Relaxed structures: Pt3AgO6

In Pt3AgO6, a fraction x of the Pt atoms was replaced by Pd. Every composition used one cell of 10 atoms with 3 of these sites, and the atoms and the lattice relaxed.

Pt3AgO6 (Cmmm), relaxed in PBEsol (VASP):
{"group": "Cmmm", "cell": {"a": 7.211, "b": 10.28, "c": 3.127}, "sites": [["Ag", "2a", 0, 0, 0], ["O", "4j", 0, 0.1621, 0.5], ["O", "8p", 0.2034, 0.3706, 0], ["Pt", "2b", 0, 0.5, 0], ["Pt", "4f", 0.25, 0.25, 0.5]]}

PdPt2AgO6 (Cmmm), relaxed in PBEsol (VASP):
{"group": "Cmmm", "cell": {"a": 7.186, "b": 10.265, "c": 3.128}, "sites": [["Ag", "2a", 0, 0, 0], ["O", "4j", 0, 0.1616, 0.5], ["O", "8p", 0.2035, 0.3699, 0], ["Pd", "2b", 0, 0.5, 0], ["Pt", "4f", 0.25, 0.25, 0.5]]}

Pd2PtAgO6 (Cmmm), relaxed in PBEsol (VASP):
{"group": "Cmmm", "cell": {"a": 7.23, "b": 10.171, "c": 3.096}, "sites": [["Ag", "2a", 0, 0, 0], ["O", "4j", 0, 0.1581, 0.5], ["O", "8p", 0.2014, 0.3719, 0], ["Pd", "4f", 0.25, 0.25, 0.5], ["Pt", "2b", 0, 0.5, 0]]}

Pd3AgO6 (Cmmm), relaxed in PBEsol (VASP):
{"group": "Cmmm", "cell": {"a": 7.209, "b": 10.14, "c": 3.091}, "sites": [["Ag", "2a", 0, 0, 0], ["O", "4j", 0, 0.1581, 0.5], ["O", "8p", 0.2024, 0.3715, 0], ["Pd", "2b", 0, 0.5, 0], ["Pd", "4f", 0.25, 0.25, 0.5]]}
